Trigonal Cu9CoSb2 from first principles

Cu9CoSb2 was modelled from Ni3Sn (Pm-3m) by replacing Sn by Sb, then replacing Ni by Cu, then replacing 33.3% of the Sb by Co in an ordered pattern.

Method
The geometry is from r2SCAN (VASP, 500 eV cutoff) under symmetry constraints. Values from PBEsol (VASP) and the machine-learned potential MACE-MPA-0 follow a separate relaxation.

Computing times, on virtual CPUs of a shared Intel Xeon server
Method | k-points | One run
r2SCAN (VASP) | 7×7×5 | not given
r2SCAN (GPAW) | 7×7×5 | 5.8 min on 8 CPUs
PBEsol (VASP) | 7×7×5 | not given
TM (VASP) | 7×7×5 | not given
MACE-MPA-0 | n/a | under 1 s on 1 CPU
One run is the wall time to compute the 12-atom cell from scratch, at fixed geometry with those k-points, plus any analysis of its bands, orbitals and charges, which differs between methods.

r2SCAN tends to overstate a metal's moments. The density of states is a broadened average over interpolated bands, and can be 20% or more from the value at the Fermi level itself. The spins were started parallel, and another order may lie lower. The k-mesh alone changes the proportions of a cell here by 0.8%, so axial ratios and single lattice constants are uncertain by about that much.

Structure
data_Cu9CoSb2
_symmetry_space_group_name_H-M 'P-3m1'
_symmetry_Int_Tables_number 164
_cell_length_a 5.352
_cell_length_b 5.352
_cell_length_c 6.53
_cell_angle_alpha 90
_cell_angle_beta 90
_cell_angle_gamma 120
loop_
_atom_site_label
_atom_site_fract_x
_atom_site_fract_y
_atom_site_fract_z
Cu1 0 0.5 0
Cu2 0.1616 0.3231 0.3193
Co1 0 0 0
Sb1 0.6667 0.3333 0.3322

Properties
Property | r2SCAN | PBEsol | MACE-MPA-0
Formation energy (eV/atom) | 0.148 | 0.148 | 0.148
Spin moment per atom (μB) | 0.18 | 0.11 | n/a
Volume per atom (Å³) | 13.50 | 13.17 | 13.83
Bulk modulus (GPa) | n/a | n/a | 106
Density of states within 0.4 eV of E_F (states/eV per atom) | 0.32 | 0.59 | n/a

It has no band gap in r2SCAN. PBEsol+DMFT in the program w2dynamics has no result, as its Monte Carlo chains stayed in different states.

Stability
At 0 K, MACE-MPA-0 finds no imaginary vibration in a supercell of 48 atoms. In r2SCAN it is unstable against its elements.